Trigonal Eu5Ni2B6 from first principles

The starting structure is that of Dy5Co2B6 (R-3m), with Dy replaced by Eu, and Co replaced by Ni.

Method
VASP relaxed the atoms and the lattice in PBE+U, with PBE PAW potentials (B, Ni_pv, Eu), a 520 eV cutoff, Gaussian smearing of 0.1 eV, U = 6 eV on Eu f and 6×6×6 k-points along the computed cell's own vectors. The spins are collinear and spin–orbit coupling is left out, so no moment has an orbital part. An atom's moment is the part within a sphere round it, so the atoms' moments needn't add up to the cell's. In a test, a search of spin orders like the one below ended with antiparallel spins for three in four known antiferromagnets, and with parallel ones for seven in eight ferromagnets.

Computing times, on virtual CPUs of a shared Intel Xeon server
Method | k-points | Work | Runs | Total CPU time
PBE+U (VASP) | 6×6×6 | 1 cell of 13 atoms, relaxed | 8 | 99 h
A total includes any relaxation, mostly from another method's geometry, and further runs for band edges, spin states, other properties or references, whose cells and meshes can differ.

The PBE+U formation energy is against the pure elements, each relaxed by the same method, and has no fitted corrections. In a test on known compounds, such values lay typically 0.05 eV per atom from measured enthalpies, and over 0.18 in one case of ten. It doesn't show whether the crystal is stable against other compounds.

Results
Property | Method and value
Net spin moment of the 13-atom cell | PBE+U gives 36.81 μB
Formation energy | PBE+U gives −0.225 eV/atom
Volume | PBE+U gives 17.34 Å³ per atom

In PBE+U the state given has antiparallel spins that don't cancel, and no gap or one of under 0.1 eV. Its spins started with sizes of 1.5 μB on Ni and 7 μB on Eu. The crystal was first relaxed from a start with the spin of Eu opposed to those of the 3d metals, and two other patterns of signs were then tried at that geometry. The first state is the one given. The nearest other had antiparallel spins that cancel, and lay 61 meV per atom of Eu above it. An order that wasn't tried may lie lower. The relaxation kept the symmetry of the atoms and their starting spins. Any distortions of under 0.02 Å were then averaged out.

Structure
The crystal is trigonal, R-3m (No. 166, hexagonal axes), with a = 5.505 Å, c = 25.766 Å. These and the sites are of the conventional cell, and the computed one has 13 atoms.

Element | Site | Position | Spin moment in PBE+U (μB)
B | 18g | 0, 0.3292, 1/2 | −0.04
Ni | 6c | 0, 0, 0.1256 | −0.16
Eu | 3a | 0, 0, 0 | 6.91
Eu | 6c | 0, 0, 0.2485 | 6.79
Eu | 6c | 0, 0, 0.4193 | 6.78